Relaxed structures: Hg2SSe

Films of Hg2SSe with (010) faces were cut to different thicknesses. Each has the bulk's composition, and bare surfaces. Indices refer to the conventional cell of the ordered crystal (Cm). On the hexagonal axes of the simpler crystal in which S and Se aren't told apart, (010) is of the type {11-20}. The in-plane lattice was held at the bulk's, and all atoms relaxed.

The (010) surface of Hg2SSe (Cm), 4.3 Å film, relaxed in PBEsol (VASP):
16
Lattice="13.8979 0.0001 0 -0.0119 7.3718 0 0 0 15.1266" pbc="T T F"
Se 1.066 1.09 6.108
Se 11.357 6.293 6.156
S 7.903 1.07 6.516
S 4.525 6.296 6.466
Hg 13.762 6.34 7.11
Hg 3.362 1.002 7.296
Hg 10.256 1.04 7.262
Hg 6.788 6.358 7.447
Hg 13.743 2.672 7.68
Hg 10.305 4.688 7.831
Hg 3.301 4.726 7.865
Hg 6.819 2.654 8.017
S 0.948 4.755 8.61
S 11.48 2.61 8.661
Se 4.414 2.607 8.97
Se 8.009 4.776 9.019

The (010) surface of Hg2SSe (Cm), 6.4 Å film, relaxed in PBEsol (VASP):
24
Lattice="13.8979 0.0001 0 -0.0119 7.3718 0 0 0 17.2532" pbc="T T F"
Se 0.857 1.443 6.3
Se 11.364 5.839 6.309
S 7.968 1.426 6.443
S 4.395 6.026 6.431
Hg 10.253 0.668 6.948
Hg 3.243 0.77 6.9
Hg 6.661 6.787 6.873
Hg 13.756 6.527 6.958
S 11.36 2.31 8.627
Se 4.468 2.412 8.627
Hg 0.081 2.474 8.627
Hg 7.198 2.531 8.627
Hg 10.568 4.781 8.627
Hg 3.625 4.949 8.627
S 0.988 4.953 8.627
Se 7.875 5.081 8.627
Hg 10.253 0.668 10.305
Hg 13.756 6.527 10.295
Hg 3.243 0.77 10.354
Hg 6.661 6.787 10.38
S 7.968 1.426 10.811
S 4.395 6.026 10.822
Se 11.364 5.839 10.945
Se 0.857 1.443 10.953

The (010) surface of Hg2SSe (Cm), 8.5 Å film, relaxed in PBEsol (VASP):
32
Lattice="13.8979 0.0001 0 -0.0119 7.3718 0 0 0 19.3799" pbc="T T F"
Se 0.808 1.353 6.288
Se 11.355 5.946 6.252
S 4.332 6.043 6.433
S 8.004 1.383 6.47
Hg 6.553 6.873 6.83
Hg 3.185 0.79 7.015
Hg 10.324 0.739 7.109
Hg 13.747 6.446 7.088
Hg 10.438 4.846 8.473
Se 7.785 5.024 8.526
Hg 0.084 2.437 8.57
Hg 7.145 2.461 8.605
Hg 3.602 4.921 8.589
Se 4.436 2.388 8.691
S 11.355 2.434 8.654
S 0.987 4.893 8.665
S 7.942 1.207 10.715
S 4.4 6.119 10.726
Se 11.379 6.074 10.689
Hg 10.557 1.235 10.791
Hg 0.19 6.147 10.775
Hg 7.027 6.122 10.81
Hg 3.495 1.16 10.907
Se 0.842 1.338 10.854
Hg 6.804 2.76 12.292
Hg 3.369 4.425 12.271
Hg 10.128 4.476 12.364
Hg 13.508 3.187 12.55
S 11.287 2.357 12.947
S 1.049 5.069 12.91
Se 4.412 2.26 13.128
Se 7.751 5.039 13.092

The (010) surface of Hg2SSe (Cm), 10.6 Å film, relaxed in PBEsol (VASP):
40
Lattice="13.8979 0.0001 0 -0.0119 7.3718 0 0 0 21.5065" pbc="T T F"
Se 0.751 1.349 6.275
Se 11.355 5.892 6.289
S 7.993 1.439 6.5
S 4.317 6.047 6.465
Hg 6.496 6.972 6.794
Hg 3.13 0.782 6.956
Hg 10.276 0.676 7.073
Hg 13.743 6.435 7.107
Hg 0.012 2.474 8.547
Hg 10.414 4.814 8.527
Se 7.77 5.05 8.469
Se 4.445 2.428 8.567
S 11.32 2.398 8.636
Hg 7.167 2.498 8.697
S 0.993 4.871 8.672
Hg 3.619 4.954 8.683
Se 0.888 1.242 10.753
Hg 3.566 1.228 10.753
S 7.921 1.232 10.753
Hg 10.525 1.206 10.753
Se 11.312 6.024 10.753
Hg 0.074 6.062 10.753
Hg 7.081 6.115 10.753
S 4.429 6.169 10.753
Hg 7.167 2.498 12.81
S 0.993 4.871 12.835
Hg 3.619 4.954 12.824
Se 4.445 2.428 12.94
S 11.32 2.398 12.87
Hg 0.012 2.474 12.959
Hg 10.414 4.814 12.979
Se 7.77 5.05 13.038
Hg 10.276 0.676 14.433
Hg 13.743 6.435 14.399
Hg 3.13 0.782 14.551
Hg 6.496 6.972 14.712
S 7.993 1.439 15.007
S 4.317 6.047 15.041
Se 0.751 1.349 15.232
Se 11.355 5.892 15.218
